Monoclinic W4Se5O3 from first principles

This crystal was modelled from WS2 (P63/mmc) by replacing 62.5% of the S by Se in an ordered pattern, then replacing S by O.

Structure relaxed by r2SCAN+D3(BJ) in the program VASP. Also run on that structure: the hybrid HSEsol (VASP). Relaxed separately: the machine-learned potential PET-MAD-S 1.6+D3(BJ).

Computing times, on virtual CPUs of a shared Intel Xeon server
Method | k-points | One run
r2SCAN+D3(BJ) (VASP) | 8×5×8 | 3.8 min on 12 CPUs
HSEsol (VASP) | 5×3×5 | 43 min on 16 CPUs
PET-MAD-S 1.6+D3(BJ) | n/a | under 1 s on 1 CPU
One run is the wall time to compute the 12-atom cell from scratch, at fixed geometry with those k-points, plus any analysis of its bands, orbitals and charges, which differs between methods.

Spin-orbit coupling is left out of the properties listed below, though the crystal holds W.

{"space_group": "Cm (No. 8)", "abc_angstrom": [25.618, 3.109, 5.285], "angles": [90, 97.24, 90], "sites": [["Se", "2a", 0.2952, 0, 0.0273], ["O", "2a", 0.822, 0, 0.5473], ["Se", "2a", 0.5593, 0, 0.8748], ["O", "2a", 0.0879, 0, 0.4064], ["Se", "2a", 0.4323, 0, 0.1119], ["Se", "2a", 0.9362, 0, 0.6171], ["O", "2a", 0.6731, 0, 0.9581], ["Se", "2a", 0.2021, 0, 0.4621], ["W", "2a", 0.1305, 0, 0.7589], ["W", "2a", 0.6308, 0, 0.2598], ["W", "2a", 0.8646, 0, 0.2456], ["W", "2a", 0.3659, 0, 0.7308]]}

Property | Method and value
Band gap (eV) | r2SCAN+D3(BJ) gives 0.71, HSEsol gives 1.12
Formation energy (eV/atom) | r2SCAN+D3(BJ) gives −1.047
Volume per atom (Å³) | r2SCAN+D3(BJ) gives 17.40, PET-MAD-S 1.6+D3(BJ) gives 17.41
Bulk modulus (GPa) | PET-MAD-S 1.6+D3(BJ) gives 51

In r2SCAN+D3(BJ) the gap is indirect; the valence edge is mainly W d and O p; the conduction edge is mainly W d.

At 0 K, PET-MAD-S 1.6+D3(BJ) finds no imaginary vibration in a supercell of 48 atoms.